Magnetic moments of Ca3Ni2Al7 (R-3m)

The starting structure is that of Ca3Ag2Al7 (R-3m), with Ag replaced by Ni.

Method
VASP relaxed the atoms and the lattice in PBE, with PBE PAW potentials (Al, Ca_pv, Ni_pv), a 520 eV cutoff, Gaussian smearing of 0.1 eV and 6×6×6 k-points along the computed cell's own vectors. The spins are collinear and spin–orbit coupling is left out, so no moment has an orbital part. An atom's moment is the part within a sphere round it, so the atoms' moments needn't add up to the cell's.

Computing times, on virtual CPUs of a shared server
Method | k-points | Work | Runs | Total CPU time
PBE (VASP) | 6×6×6 | 1 cell of 12 atoms, relaxed | 5 | 5.8 h
A total includes any relaxation, mostly from another method's geometry, and further runs for band edges, spin states, other properties or references, whose cells and meshes can differ.

The PBE formation energy is against the pure elements, each relaxed by the same method, and has no fitted corrections. In a test on known compounds, such values lay typically 0.05 eV per atom from measured enthalpies, and over 0.18 in one case of ten. It doesn't show whether the crystal is stable against other compounds.

Results
Property | Method and value
Net spin moment of the 12-atom cell | PBE gives 0.00 μB
Formation energy | PBE gives −0.409 eV/atom
Volume | PBE gives 18.89 Å³ per atom

In PBE the state given has no atom with a moment of 0.1 μB or more, and no gap or one of under 0.1 eV. Its spins started with sizes of 1.5 μB on Ni. The crystal was first relaxed from a start with parallel spins, and two other patterns of signs were then tried at that geometry. Both ended with much the same moments as the first. An order that wasn't tried may lie lower. The relaxation kept the symmetry of the atoms and their starting spins. Any distortions of under 0.02 Å were then averaged out.

Structure
The crystal is trigonal, R-3m (No. 166, hexagonal axes), with a = 5.550 Å, c = 25.490 Å. These and the sites are of the conventional cell, and the computed one has 12 atoms.

Element | Site | Position | Spin moment in PBE (μB)
Al | 18h | 0.5013, 0.0027, 0.0739 | 0.00
Al | 3b | 0, 0, 1/2 | 0.00
Ca | 3a | 0, 0, 0 | 0.00
Ca | 6c | 0, 0, 0.1445 | 0.00
Ni | 6c | 0, 0, 0.3347 | 0.00